Relaxed structures: InAlAsSb

In InAlAsSb, every As atom was replaced by N or P. Each began in the structure of InAlAsSb, and the atoms and the lattice relaxed within its symmetry.

InAlNSb (Pmm2), unstable to distortion according to a learned potential, relaxed in PBE (VASP):
{"group": "Pmm2", "cell": {"a": 3.293, "b": 4.326, "c": 5.958}, "sites": [["Al", "1a", 0, 0, 0.0782], ["In", "1d", 0.5, 0.5, 0.3843], ["N", "1c", 0.5, 0, 0.2338], ["Sb", "1b", 0, 0.5, 0.8038]]}

InAlPSb (Pmm2), held on the lattice of InAlAsSb, relaxed in PBE (VASP):
{"group": "Pmm2", "cell": {"a": 4.349, "b": 4.399, "c": 6.2}, "sites": [["Al", "1a", 0, 0, 0.0256], ["In", "1d", 0.5, 0.5, 0.4737], ["P", "1c", 0.5, 0, 0.2304], ["Sb", "1b", 0, 0.5, 0.7704]]}
